Relaxed structures: InAl6P7

A uniaxial stress strained InAl6P7 along [11-20]. Positive strain is tensile. Indices refer to the conventional cell of the ordered crystal (R3m). On the cubic axes of the simpler crystal in which Al and In aren't told apart, [11-20] is of the type <110>. The atoms and the rest of the lattice relaxed, so that the only stress is the imposed one.

InAl6P7 (R3m), relaxed in HSE06 (VASP):
{"group": "R3m", "cell": {"a": 3.909, "c": 67.125}, "sites": [["Al", "3a", 0, 0, 0.1441], ["Al", "3a", 0, 0, 0.2845], ["Al", "3a", 0, 0, 0.4306], ["Al", "3a", 0, 0, 0.571], ["Al", "3a", 0, 0, 0.8576], ["Al", "3a", 0, 0, 0.9979], ["In", "3a", 0, 0, 0.7146], ["P", "3a", 0, 0, 0.0329], ["P", "3a", 0, 0, 0.1794], ["P", "3a", 0, 0, 0.3198], ["P", "3a", 0, 0, 0.4659], ["P", "3a", 0, 0, 0.6063], ["P", "3a", 0, 0, 0.7525], ["P", "3a", 0, 0, 0.8928]]}

InAl6P7 (R3m), -2% uniaxial strain along [11-20], relaxed in HSE06 (VASP):
{"group": "Cm", "cell": {"a": 6.815, "b": 3.831, "c": 22.55, "beta": 95.31}, "sites": [["Al", "2a", 0.072, 0.5, 0.7132], ["Al", "2a", 0.1451, 0, 0.4325], ["Al", "2a", 0.2854, 0, 0.8536], ["Al", "2a", 0.3585, 0.5, 0.5729], ["Al", "2a", 0.4313, 0, 0.292], ["Al", "2a", 0.4989, 0.5, 0.9939], ["In", "2a", 0.2166, 0.5, 0.1442], ["P", "2a", 0.032, 0, 0.0985], ["P", "2a", 0.1052, 0.5, 0.8187], ["P", "2a", 0.1783, 0, 0.538], ["P", "2a", 0.2512, 0.5, 0.2575], ["P", "2a", 0.3188, 0, 0.9591], ["P", "2a", 0.3918, 0.5, 0.6783], ["P", "2a", 0.4648, 0, 0.3976]]}

InAl6P7 (R3m), -2% uniaxial strain along [11-20], relaxed in PBEsol (VASP):
{"group": "Cm", "cell": {"a": 6.816, "b": 3.83, "c": 22.533, "beta": 95.29}, "sites": [["Al", "2a", 0.0721, 0.5, 0.7132], ["Al", "2a", 0.1451, 0, 0.4323], ["Al", "2a", 0.2856, 0, 0.8537], ["Al", "2a", 0.3586, 0.5, 0.5728], ["Al", "2a", 0.4312, 0, 0.2918], ["Al", "2a", 0.4991, 0.5, 0.994], ["In", "2a", 0.2167, 0.5, 0.1444], ["P", "2a", 0.032, 0, 0.0987], ["P", "2a", 0.1052, 0.5, 0.8188], ["P", "2a", 0.1782, 0, 0.5379], ["P", "2a", 0.251, 0.5, 0.2573], ["P", "2a", 0.3188, 0, 0.9593], ["P", "2a", 0.3917, 0.5, 0.6783], ["P", "2a", 0.4647, 0, 0.3974]]}

InAl6P7 (R3m), -2% uniaxial strain along [11-20], relaxed in r2SCAN (VASP):
{"group": "Cm", "cell": {"a": 6.818, "b": 3.833, "c": 22.557, "beta": 95.3}, "sites": [["Al", "2a", 0.0719, 0.5, 0.7132], ["Al", "2a", 0.145, 0, 0.4325], ["Al", "2a", 0.2854, 0, 0.8536], ["Al", "2a", 0.3584, 0.5, 0.5728], ["Al", "2a", 0.4313, 0, 0.2921], ["Al", "2a", 0.4989, 0.5, 0.9938], ["In", "2a", 0.2169, 0.5, 0.1443], ["P", "2a", 0.0321, 0, 0.0984], ["P", "2a", 0.1052, 0.5, 0.8187], ["P", "2a", 0.1783, 0, 0.5379], ["P", "2a", 0.2513, 0.5, 0.2576], ["P", "2a", 0.3188, 0, 0.9591], ["P", "2a", 0.3917, 0.5, 0.6783], ["P", "2a", 0.4648, 0, 0.3976]]}

InAl6P7 (R3m), -1% uniaxial strain along [11-20], relaxed in HSE06 (VASP):
{"group": "Cm", "cell": {"a": 6.793, "b": 3.87, "c": 22.519, "beta": 95.53}, "sites": [["Al", "2a", 0.0715, 0.5, 0.7131], ["Al", "2a", 0.1446, 0, 0.4324], ["Al", "2a", 0.285, 0, 0.8535], ["Al", "2a", 0.358, 0.5, 0.5728], ["Al", "2a", 0.4309, 0, 0.2919], ["Al", "2a", 0.4984, 0.5, 0.9938], ["In", "2a", 0.2156, 0.5, 0.144], ["P", "2a", 0.0324, 0, 0.0987], ["P", "2a", 0.1058, 0.5, 0.8188], ["P", "2a", 0.1789, 0, 0.5381], ["P", "2a", 0.2519, 0.5, 0.2575], ["P", "2a", 0.3193, 0, 0.9593], ["P", "2a", 0.3923, 0.5, 0.6784], ["P", "2a", 0.4654, 0, 0.3977]]}

InAl6P7 (R3m), -1% uniaxial strain along [11-20], relaxed in PBEsol (VASP):
{"group": "Cm", "cell": {"a": 6.793, "b": 3.869, "c": 22.501, "beta": 95.52}, "sites": [["Al", "2a", 0.0716, 0.5, 0.7131], ["Al", "2a", 0.1446, 0, 0.4322], ["Al", "2a", 0.285, 0, 0.8536], ["Al", "2a", 0.3581, 0.5, 0.5727], ["Al", "2a", 0.4309, 0, 0.2917], ["Al", "2a", 0.4985, 0.5, 0.9939], ["In", "2a", 0.2156, 0.5, 0.1442], ["P", "2a", 0.0324, 0, 0.0988], ["P", "2a", 0.1058, 0.5, 0.8189], ["P", "2a", 0.1788, 0, 0.538], ["P", "2a", 0.2517, 0.5, 0.2574], ["P", "2a", 0.3194, 0, 0.9595], ["P", "2a", 0.3923, 0.5, 0.6785], ["P", "2a", 0.4653, 0, 0.3975]]}

InAl6P7 (R3m), -1% uniaxial strain along [11-20], relaxed in r2SCAN (VASP):
{"group": "Cm", "cell": {"a": 6.796, "b": 3.872, "c": 22.528, "beta": 95.52}, "sites": [["Al", "2a", 0.0714, 0.5, 0.7131], ["Al", "2a", 0.1446, 0, 0.4324], ["Al", "2a", 0.2849, 0, 0.8535], ["Al", "2a", 0.358, 0.5, 0.5727], ["Al", "2a", 0.431, 0, 0.292], ["Al", "2a", 0.4984, 0.5, 0.9938], ["In", "2a", 0.2157, 0.5, 0.1441], ["P", "2a", 0.0325, 0, 0.0985], ["P", "2a", 0.1058, 0.5, 0.8188], ["P", "2a", 0.1788, 0, 0.538], ["P", "2a", 0.252, 0.5, 0.2577], ["P", "2a", 0.3193, 0, 0.9592], ["P", "2a", 0.3923, 0.5, 0.6784], ["P", "2a", 0.4654, 0, 0.3977]]}

InAl6P7 (R3m), +1% uniaxial strain along [11-20], relaxed in HSE06 (VASP):
{"group": "Cm", "cell": {"a": 6.749, "b": 3.948, "c": 22.459, "beta": 96.0}, "sites": [["Al", "2a", 0.0706, 0.5, 0.713], ["Al", "2a", 0.1436, 0, 0.4322], ["Al", "2a", 0.2841, 0, 0.8534], ["Al", "2a", 0.3571, 0.5, 0.5726], ["Al", "2a", 0.4302, 0, 0.2917], ["Al", "2a", 0.4974, 0.5, 0.9936], ["In", "2a", 0.2135, 0.5, 0.1437], ["P", "2a", 0.0334, 0, 0.0989], ["P", "2a", 0.1069, 0.5, 0.8191], ["P", "2a", 0.1799, 0, 0.5383], ["P", "2a", 0.2532, 0.5, 0.2577], ["P", "2a", 0.3203, 0, 0.9595], ["P", "2a", 0.3934, 0.5, 0.6787], ["P", "2a", 0.4664, 0, 0.3978]]}

InAl6P7 (R3m), +1% uniaxial strain along [11-20], relaxed in PBEsol (VASP):
{"group": "Cm", "cell": {"a": 6.746, "b": 3.948, "c": 22.437, "beta": 96.02}, "sites": [["Al", "2a", 0.0026, 0, 0.0063], ["Al", "2a", 0.0699, 0.5, 0.7086], ["Al", "2a", 0.143, 0, 0.4275], ["Al", "2a", 0.216, 0.5, 0.1465], ["Al", "2a", 0.3565, 0.5, 0.568], ["Al", "2a", 0.4295, 0, 0.287], ["In", "2a", 0.2864, 0, 0.8562], ["P", "2a", 0.0336, 0.5, 0.6023], ["P", "2a", 0.1066, 0, 0.3213], ["P", "2a", 0.1796, 0.5, 0.0403], ["P", "2a", 0.2468, 0, 0.7424], ["P", "2a", 0.3201, 0.5, 0.4618], ["P", "2a", 0.3931, 0, 0.1808], ["P", "2a", 0.4666, 0.5, 0.9009]]}

InAl6P7 (R3m), +1% uniaxial strain along [11-20], relaxed in r2SCAN (VASP):
{"group": "Cm", "cell": {"a": 6.751, "b": 3.95, "c": 22.47, "beta": 96.0}, "sites": [["Al", "2a", 0.0706, 0.5, 0.7129], ["Al", "2a", 0.1437, 0, 0.4322], ["Al", "2a", 0.284, 0, 0.8534], ["Al", "2a", 0.3571, 0.5, 0.5725], ["Al", "2a", 0.4303, 0, 0.2917], ["Al", "2a", 0.4974, 0.5, 0.9936], ["In", "2a", 0.2135, 0.5, 0.1438], ["P", "2a", 0.0333, 0, 0.0988], ["P", "2a", 0.1068, 0.5, 0.819], ["P", "2a", 0.1799, 0, 0.5382], ["P", "2a", 0.2533, 0.5, 0.2579], ["P", "2a", 0.3203, 0, 0.9595], ["P", "2a", 0.3934, 0.5, 0.6786], ["P", "2a", 0.4665, 0, 0.3979]]}

InAl6P7 (R3m), +2% uniaxial strain along [11-20], relaxed in HSE06 (VASP):
{"group": "Cm", "cell": {"a": 6.726, "b": 3.988, "c": 22.429, "beta": 96.24}, "sites": [["Al", "2a", 0.0701, 0.5, 0.7129], ["Al", "2a", 0.1432, 0, 0.4321], ["Al", "2a", 0.2836, 0, 0.8533], ["Al", "2a", 0.3566, 0.5, 0.5725], ["Al", "2a", 0.4299, 0, 0.2916], ["Al", "2a", 0.4969, 0.5, 0.9935], ["In", "2a", 0.2126, 0.5, 0.1435], ["P", "2a", 0.0339, 0, 0.099], ["P", "2a", 0.1074, 0.5, 0.8192], ["P", "2a", 0.1804, 0, 0.5384], ["P", "2a", 0.2538, 0.5, 0.2578], ["P", "2a", 0.3208, 0, 0.9596], ["P", "2a", 0.3939, 0.5, 0.6788], ["P", "2a", 0.4669, 0, 0.3979]]}

InAl6P7 (R3m), +2% uniaxial strain along [11-20], relaxed in PBEsol (VASP):
{"group": "Cm", "cell": {"a": 6.722, "b": 3.987, "c": 22.406, "beta": 96.28}, "sites": [["Al", "2a", 0.07, 0.5, 0.7129], ["Al", "2a", 0.143, 0, 0.4319], ["Al", "2a", 0.2835, 0, 0.8534], ["Al", "2a", 0.3565, 0.5, 0.5724], ["Al", "2a", 0.4299, 0, 0.2913], ["Al", "2a", 0.4968, 0.5, 0.9936], ["In", "2a", 0.2126, 0.5, 0.1436], ["P", "2a", 0.0339, 0, 0.0992], ["P", "2a", 0.1075, 0.5, 0.8193], ["P", "2a", 0.1805, 0, 0.5383], ["P", "2a", 0.254, 0.5, 0.2577], ["P", "2a", 0.3209, 0, 0.9598], ["P", "2a", 0.394, 0.5, 0.6788], ["P", "2a", 0.467, 0, 0.3978]]}

InAl6P7 (R3m), +2% uniaxial strain along [11-20], relaxed in r2SCAN (VASP):
{"group": "Cm", "cell": {"a": 6.728, "b": 3.989, "c": 22.441, "beta": 96.26}, "sites": [["Al", "2a", 0.0701, 0.5, 0.7128], ["Al", "2a", 0.1432, 0, 0.4321], ["Al", "2a", 0.2836, 0, 0.8533], ["Al", "2a", 0.3567, 0.5, 0.5724], ["Al", "2a", 0.43, 0, 0.2916], ["Al", "2a", 0.4969, 0.5, 0.9935], ["In", "2a", 0.2124, 0.5, 0.1436], ["P", "2a", 0.0336, 0, 0.0989], ["P", "2a", 0.1074, 0.5, 0.8191], ["P", "2a", 0.1804, 0, 0.5383], ["P", "2a", 0.2539, 0.5, 0.258], ["P", "2a", 0.3208, 0, 0.9596], ["P", "2a", 0.3939, 0.5, 0.6787], ["P", "2a", 0.467, 0, 0.398]]}

InAl6P7 (R3m), +2% uniaxial strain along [11-20], other dimensions held, relaxed in HSE06 (VASP):
{"group": "Cm", "cell": {"a": 6.771, "b": 3.988, "c": 22.489, "beta": 95.76}, "sites": [["Al", "2a", 0.0034, 0, 0.0064], ["Al", "2a", 0.0696, 0.5, 0.7084], ["Al", "2a", 0.1432, 0, 0.4275], ["Al", "2a", 0.2165, 0.5, 0.1467], ["Al", "2a", 0.3565, 0.5, 0.5679], ["Al", "2a", 0.4299, 0, 0.2871], ["In", "2a", 0.2876, 0, 0.8566], ["P", "2a", 0.0329, 0.5, 0.6021], ["P", "2a", 0.1062, 0, 0.3212], ["P", "2a", 0.1796, 0.5, 0.0404], ["P", "2a", 0.2459, 0, 0.7423], ["P", "2a", 0.3195, 0.5, 0.4617], ["P", "2a", 0.3929, 0, 0.1808], ["P", "2a", 0.4664, 0.5, 0.9009]]}

InAl6P7 (R3m), +2% uniaxial strain along [11-20], other dimensions held, relaxed in PBEsol (VASP):
{"group": "Cm", "cell": {"a": 6.77, "b": 3.987, "c": 22.469, "beta": 95.76}, "sites": [["Al", "2a", 0.0035, 0, 0.0063], ["Al", "2a", 0.0697, 0.5, 0.7087], ["Al", "2a", 0.1433, 0, 0.4276], ["Al", "2a", 0.2166, 0.5, 0.1466], ["Al", "2a", 0.3566, 0.5, 0.5681], ["Al", "2a", 0.43, 0, 0.2871], ["In", "2a", 0.2875, 0, 0.8564], ["P", "2a", 0.0328, 0.5, 0.6022], ["P", "2a", 0.1062, 0, 0.3212], ["P", "2a", 0.1796, 0.5, 0.0402], ["P", "2a", 0.2458, 0, 0.7424], ["P", "2a", 0.3195, 0.5, 0.4617], ["P", "2a", 0.3929, 0, 0.1807], ["P", "2a", 0.4662, 0.5, 0.9007]]}

InAl6P7 (R3m), +2% uniaxial strain along [11-20], other dimensions held, relaxed in r2SCAN (VASP):
{"group": "Cm", "cell": {"a": 6.774, "b": 3.989, "c": 22.499, "beta": 95.76}, "sites": [["Al", "2a", 0.0034, 0, 0.0064], ["Al", "2a", 0.0695, 0.5, 0.7084], ["Al", "2a", 0.1431, 0, 0.4275], ["Al", "2a", 0.2166, 0.5, 0.1467], ["Al", "2a", 0.3564, 0.5, 0.5679], ["Al", "2a", 0.4299, 0, 0.2871], ["In", "2a", 0.2877, 0, 0.8565], ["P", "2a", 0.0328, 0.5, 0.6021], ["P", "2a", 0.1062, 0, 0.3213], ["P", "2a", 0.1797, 0.5, 0.0404], ["P", "2a", 0.2457, 0, 0.7421], ["P", "2a", 0.3195, 0.5, 0.4617], ["P", "2a", 0.393, 0, 0.1809], ["P", "2a", 0.4665, 0.5, 0.9011]]}
